Relaxed structures: FePtPd2Ni2

Films of FePtPd2Ni2 with (100) faces were cut to different thicknesses. Each has the bulk's composition, and bare surfaces. Indices refer to the conventional cell of the ordered crystal (C2). The in-plane lattice was held at the bulk's, and all atoms relaxed.

The (100) surface of FePtPd2Ni2 (C2), 4.3 Å film, spin-polarized, relaxed in PBEsol (VASP):
12
Lattice="4.4735 0 0 0 8.0128 0 0 0 15.1704" pbc="T T F"
Pd 3.024 2.683 6.4
Pd 3.044 7.989 6.433
Ni 0.836 1.306 6.584
Pt 3.03 5.36 6.562
Ni 0.825 6.665 6.644
Fe 0.818 4.042 6.668
Fe 1.537 0.036 8.503
Ni 1.53 2.659 8.526
Pt 3.799 1.353 8.609
Ni 1.519 5.312 8.586
Pd 3.784 3.982 8.738
Pd 3.805 6.689 8.77

The (100) surface of FePtPd2Ni2 (C2), 6.5 Å film, spin-polarized, relaxed in PBEsol (VASP):
18
Lattice="4.4735 0 0 0 8.0128 0 0 0 17.3407" pbc="T T F"
Pd 3.032 8.005 6.444
Pd 3.036 2.666 6.453
Pt 3.015 5.354 6.497
Ni 0.837 1.305 6.646
Fe 0.862 4.043 6.636
Ni 0.834 6.663 6.615
Fe 1.57 0.013 8.67
Pt 3.807 1.335 8.67
Ni 1.57 2.684 8.67
Pd 3.807 3.994 8.67
Ni 1.57 5.33 8.67
Pd 3.807 6.693 8.67
Ni 2.303 1.305 10.694
Fe 2.278 4.043 10.705
Ni 2.306 6.663 10.726
Pt 0.125 5.354 10.844
Pd 0.104 2.666 10.888
Pd 0.108 8.005 10.897

The (100) surface of FePtPd2Ni2 (C2), 8.7 Å film, spin-polarized, relaxed in PBEsol (VASP):
24
Lattice="4.4735 0 0 0 8.0128 0 0 0 19.5111" pbc="T T F"
Pd 3.041 2.668 6.444
Pd 3.051 7.999 6.437
Pt 3.022 5.355 6.503
Ni 0.847 1.299 6.644
Ni 0.844 6.666 6.631
Fe 0.864 4.049 6.66
Fe 1.582 0.017 8.616
Pt 3.788 1.339 8.655
Ni 1.565 2.678 8.653
Pd 3.786 4.003 8.674
Ni 1.569 5.327 8.696
Pd 3.799 6.678 8.689
Ni 2.356 1.32 10.815
Pd 0.126 2.671 10.822
Pd 0.139 8.009 10.837
Fe 2.343 4.023 10.895
Pt 0.137 5.345 10.856
Ni 2.36 6.684 10.858
Fe 3.061 0.042 12.851
Ni 3.081 2.659 12.88
Ni 3.078 5.306 12.867
Pt 0.903 1.349 13.008
Pd 0.874 3.992 13.074
Pd 0.884 6.675 13.067
